Relaxed structures: ZrSiO4

Biaxial strain was applied to ZrSiO4 in the (110) plane. Positive strain is tensile. The atoms and the rest of the lattice relaxed, so that the only stress is the imposed one.

ZrSiO4 (I41/amd), relaxed in vdW-DF-C09 (SIESTA):
{"group": "I4_1/amd", "origin": 2, "cell": {"a": 6.612, "c": 6.015}, "sites": [["O", "16h", 0, 0.0652, 0.1929], ["Si", "4b", 0, 0.25, 0.375], ["Zr", "4a", 0, 0.25, 0.875]]}

ZrSiO4 (I41/amd), +1.5% biaxial strain in the (110) plane, relaxed in r2SCAN (our DFT code):
{"group": "Fddd", "origin": 2, "cell": {"a": 6.078, "b": 9.201, "c": 9.508}, "sites": [["O", "32h", 0.0534, 0.2825, 0.9665], ["Si", "8b", 0.125, 0.125, 0.625], ["Zr", "8a", 0.125, 0.125, 0.125]]}

ZrSiO4 (I41/amd), +1.5% biaxial strain in the (110) plane, relaxed in PBEsol (our DFT code):
{"group": "Fddd", "origin": 2, "cell": {"a": 6.066, "b": 9.189, "c": 9.497}, "sites": [["O", "32h", 0.0555, 0.2824, 0.9668], ["Si", "8b", 0.125, 0.125, 0.625], ["Zr", "8a", 0.125, 0.125, 0.125]]}

ZrSiO4 (I41/amd), +1.5% biaxial strain in the (110) plane, relaxed in r2SCAN+D3(BJ) (our DFT code):
{"group": "Fddd", "origin": 2, "cell": {"a": 6.069, "b": 9.177, "c": 9.483}, "sites": [["O", "32h", 0.0534, 0.2824, 0.9667], ["Si", "8b", 0.125, 0.125, 0.625], ["Zr", "8a", 0.125, 0.125, 0.125]]}

ZrSiO4 (I41/amd), +1.5% biaxial strain in the (110) plane, relaxed in vdW-DF-C09 (SIESTA):
{"group": "Fddd", "origin": 2, "cell": {"a": 6.105, "b": 9.18, "c": 9.491}, "sites": [["O", "32h", 0.0566, 0.2823, 0.967], ["Si", "8b", 0.125, 0.125, 0.625], ["Zr", "8a", 0.125, 0.125, 0.125]]}

ZrSiO4 (I41/amd), +3% biaxial strain in the (110) plane, relaxed in r2SCAN (our DFT code):
{"group": "Fddd", "origin": 2, "cell": {"a": 6.168, "b": 9.038, "c": 9.648}, "sites": [["O", "32h", 0.0526, 0.2821, 0.9663], ["Si", "8b", 0.125, 0.125, 0.625], ["Zr", "8a", 0.125, 0.125, 0.125]]}

ZrSiO4 (I41/amd), +3% biaxial strain in the (110) plane, relaxed in PBEsol (our DFT code):
{"group": "Fddd", "origin": 2, "cell": {"a": 6.156, "b": 9.024, "c": 9.638}, "sites": [["O", "32h", 0.0547, 0.2822, 0.9666], ["Si", "8b", 0.125, 0.125, 0.625], ["Zr", "8a", 0.125, 0.125, 0.125]]}

ZrSiO4 (I41/amd), +3% biaxial strain in the (110) plane, relaxed in r2SCAN+D3(BJ) (our DFT code):
{"group": "Fddd", "origin": 2, "cell": {"a": 6.159, "b": 9.013, "c": 9.623}, "sites": [["O", "32h", 0.0526, 0.282, 0.9664], ["Si", "8b", 0.125, 0.125, 0.625], ["Zr", "8a", 0.125, 0.125, 0.125]]}

ZrSiO4 (I41/amd), +3% biaxial strain in the (110) plane, relaxed in vdW-DF-C09 (SIESTA):
{"group": "Fddd", "origin": 2, "cell": {"a": 6.195, "b": 9.01, "c": 9.631}, "sites": [["O", "32h", 0.0558, 0.2822, 0.967], ["Si", "8b", 0.125, 0.125, 0.625], ["Zr", "8a", 0.125, 0.125, 0.125]]}

ZrSiO4 (I41/amd), +4.5% biaxial strain in the (110) plane, relaxed in r2SCAN (our DFT code):
{"group": "Fddd", "origin": 2, "cell": {"a": 6.258, "b": 8.876, "c": 9.789}, "sites": [["O", "32h", 0.0516, 0.2819, 0.9663], ["Si", "8b", 0.125, 0.125, 0.625], ["Zr", "8a", 0.125, 0.125, 0.125]]}

ZrSiO4 (I41/amd), +4.5% biaxial strain in the (110) plane, relaxed in PBEsol (our DFT code):
{"group": "Fddd", "origin": 2, "cell": {"a": 6.246, "b": 8.859, "c": 9.778}, "sites": [["O", "32h", 0.0537, 0.2822, 0.9667], ["Si", "8b", 0.125, 0.125, 0.625], ["Zr", "8a", 0.125, 0.125, 0.125]]}

ZrSiO4 (I41/amd), +4.5% biaxial strain in the (110) plane, relaxed in r2SCAN+D3(BJ) (our DFT code):
{"group": "Fddd", "origin": 2, "cell": {"a": 6.248, "b": 8.851, "c": 9.763}, "sites": [["O", "32h", 0.0516, 0.2818, 0.9664], ["Si", "8b", 0.125, 0.125, 0.625], ["Zr", "8a", 0.125, 0.125, 0.125]]}

ZrSiO4 (I41/amd), +4.5% biaxial strain in the (110) plane, relaxed in vdW-DF-C09 (SIESTA):
{"group": "Fddd", "origin": 2, "cell": {"a": 6.286, "b": 8.845, "c": 9.771}, "sites": [["O", "32h", 0.0549, 0.2823, 0.9672], ["Si", "8b", 0.125, 0.125, 0.625], ["Zr", "8a", 0.125, 0.125, 0.125]]}

ZrSiO4 (I41/amd), +4.5% biaxial strain in the (110) plane, other dimensions held, relaxed in r2SCAN (our DFT code):
{"group": "Fddd", "origin": 2, "cell": {"a": 6.258, "b": 9.367, "c": 9.789}, "sites": [["O", "32h", 0.0532, 0.2836, 0.9653], ["Si", "8b", 0.125, 0.125, 0.625], ["Zr", "8a", 0.125, 0.125, 0.125]]}

ZrSiO4 (I41/amd), +4.5% biaxial strain in the (110) plane, other dimensions held, relaxed in PBEsol (our DFT code):
{"group": "Fddd", "origin": 2, "cell": {"a": 6.246, "b": 9.357, "c": 9.778}, "sites": [["O", "32h", 0.0554, 0.2837, 0.9655], ["Si", "8b", 0.125, 0.125, 0.625], ["Zr", "8a", 0.125, 0.125, 0.125]]}

ZrSiO4 (I41/amd), +4.5% biaxial strain in the (110) plane, other dimensions held, relaxed in r2SCAN+D3(BJ) (our DFT code):
{"group": "Fddd", "origin": 2, "cell": {"a": 6.248, "b": 9.343, "c": 9.763}, "sites": [["O", "32h", 0.0531, 0.2835, 0.9655], ["Si", "8b", 0.125, 0.125, 0.625], ["Zr", "8a", 0.125, 0.125, 0.125]]}

ZrSiO4 (I41/amd), +4.5% biaxial strain in the (110) plane, other dimensions held, relaxed in vdW-DF-C09 (SIESTA):
{"group": "Fddd", "origin": 2, "cell": {"a": 6.286, "b": 9.35, "c": 9.771}, "sites": [["O", "32h", 0.0565, 0.2834, 0.9661], ["Si", "8b", 0.125, 0.125, 0.625], ["Zr", "8a", 0.125, 0.125, 0.125]]}
